Relaxed structures: Ag

In pure Ag, every Ag atom was replaced by Li, Cu or Au. Each began in the structure of Ag, and the atoms and the lattice relaxed within its symmetry.

Ag (Fm-3m), relaxed in PBE (SIESTA):
{"group": "Fm-3m", "cell": {"a": 4.168}, "sites": [["Ag", "4a", 0, 0, 0]]}

Li (Fm-3m), relaxed in PBE (SIESTA):
{"group": "Fm-3m", "cell": {"a": 4.291}, "sites": [["Li", "4a", 0, 0, 0]]}
